Orthorhombic K4MnZnTe4 from first principles

This crystal was derived from K2MnTe2 (Ibam) by replacing 50% of the Mn by Zn in an ordered pattern.

How was it computed?
PBE: plane-wave DFT (VASP), gave the structure
HSE06: hybrid DFT (VASP), at the PBE geometry
PET-OMat-S: machine-learned potential, relaxed for itself
mBJ: DFT with a model potential (VASP), at the PBE geometry

Computing times, on virtual CPUs of a shared server
Method | k-points | One run
PBE (VASP) | 5×5×5 | 2.6 min on 16 CPUs
mBJ (VASP) | 5×5×5 | 14 min on 16 CPUs
HSE06 (VASP) | 3×3×3 | 21 min on 16 CPUs
PET-OMat-S | n/a | under 1 s on 1 CPU
One run is the wall time to compute the 10-atom cell from scratch, at fixed geometry with those k-points, plus any analysis of its bands, orbitals and charges, which differs between methods.

Spin-orbit coupling is left out of the properties listed below, though the crystal holds Te. The formation energy's elemental references include antiferromagnetic fcc Mn. The spins were started parallel, and another order may lie lower.

Where are the atoms?
Orthorhombic, I222 (No. 23), with a = 6.973 Å, b = 7.450 Å, c = 14.252 Å
K 8k (0.252, 0.320, 0.1415)
Zn 2b (1/2, 0, 0)
Mn 2a (0, 0, 0)
Te 8k (0.247, 0.305, 0.3928)

What does the calculation predict?
Property | Method and value
Band gap (eV) | PBE gives 1.46, HSE06 gives 2.69, mBJ gives 2.34
Formation energy (eV/atom) | PBE gives −0.826, PET-OMat-S gives −0.839
Spin moment per atom (μB) | PBE gives 0.50, HSE06 gives 0.50, mBJ gives 0.50
Volume per atom (Å³) | PBE gives 37.02, PET-OMat-S gives 37.12
Bulk modulus (GPa) | PET-OMat-S gives 17
Harmonic-mean electron mass (m_e) | PBE gives 1.451

In PBE the valence edge is mainly Te p and Mn d; the conduction edge is mainly Mn d. Local-orbital PBE in the program CP2K disagrees on the harmonic-mean electron mass, giving 0.733 m_e.

What is known of its stability?
At 0 K, local-orbital PBE in the program CP2K finds no imaginary vibration at the zone centre. Its PBE energy of mixing from K2MnTe2 and K2ZnTe2 in the C2/c structure is −7 meV/atom.